Relaxed structures: BeZrB

In BeZrB, one Zr atom in 8 was replaced by Sc or Ti. All runs used one cell of 24 atoms, in which the atoms and the lattice relaxed.

BeZrB (P-6m2), relaxed in r2SCAN (VASP):
{"group": "P-6m2", "cell": {"a": 3.412, "c": 3.497}, "sites": [["B", "1f", "2/3", "1/3", 0.5], ["Be", "1d", "1/3", "2/3", 0.5], ["Zr", "1a", 0, 0, 0]]}

BeZrB (P-6m2), relaxed in PBEsol (VASP):
{"group": "P-6m2", "cell": {"a": 3.395, "c": 3.457}, "sites": [["B", "1f", "2/3", "1/3", 0.5], ["Be", "1d", "1/3", "2/3", 0.5], ["Zr", "1a", 0, 0, 0]]}

Sc substituting for Zr in BeZrB (P-6m2), 1 in 8, relaxed in r2SCAN (VASP):
{"group": "P-6m2", "cell": {"a": 6.822, "c": 7.01}, "sites": [["B", "2h", "1/3", "2/3", 0.2469], ["B", "6n", 0.3355, 0.1677, 0.2534], ["Be", "2i", "2/3", "1/3", 0.2492], ["Be", "6n", 0.1665, 0.333, 0.2511], ["Sc", "1a", 0, 0, 0], ["Zr", "1b", 0, 0, 0.5], ["Zr", "3j", 0.5005, 0.001, 0], ["Zr", "3k", 0.5003, 0.0006, 0.5]]}

Sc substituting for Zr in BeZrB (P-6m2), 1 in 8, relaxed in PBEsol (VASP):
{"group": "P-6m2", "cell": {"a": 6.786, "c": 6.926}, "sites": [["B", "2h", "1/3", "2/3", 0.2469], ["B", "6n", 0.3354, 0.1677, 0.2533], ["Be", "2i", "2/3", "1/3", 0.2487], ["Be", "6n", 0.1664, 0.3328, 0.2513], ["Sc", "1a", 0, 0, 0], ["Zr", "1b", 0, 0, 0.5], ["Zr", "3j", 0.5004, 0.0008, 0], ["Zr", "3k", 0.5003, 0.0006, 0.5]]}

Ti substituting for Zr in BeZrB (P-6m2), 1 in 8, relaxed in r2SCAN (VASP):
{"group": "P-6m2", "cell": {"a": 6.791, "c": 6.926}, "sites": [["B", "2h", "1/3", "2/3", 0.2482], ["B", "6n", 0.3314, 0.1657, 0.2469], ["Be", "2i", "2/3", "1/3", 0.2492], ["Be", "6n", 0.1645, 0.329, 0.245], ["Ti", "1a", 0, 0, 0], ["Zr", "1b", 0, 0, 0.5], ["Zr", "3j", 0.5002, 0.0005, 0], ["Zr", "3k", 0.0019, 0.5009, 0.5]]}

Ti substituting for Zr in BeZrB (P-6m2), 1 in 8, relaxed in PBEsol (VASP):
{"group": "P-6m2", "cell": {"a": 6.759, "c": 6.843}, "sites": [["B", "2h", "1/3", "2/3", 0.2483], ["B", "6n", 0.3315, 0.1657, 0.2468], ["Be", "2i", "2/3", "1/3", 0.2494], ["Be", "6n", 0.1645, 0.3291, 0.2447], ["Ti", "1a", 0, 0, 0], ["Zr", "1b", 0, 0, 0.5], ["Zr", "3j", 0.5003, 0.0005, 0], ["Zr", "3k", 0.0019, 0.501, 0.5]]}
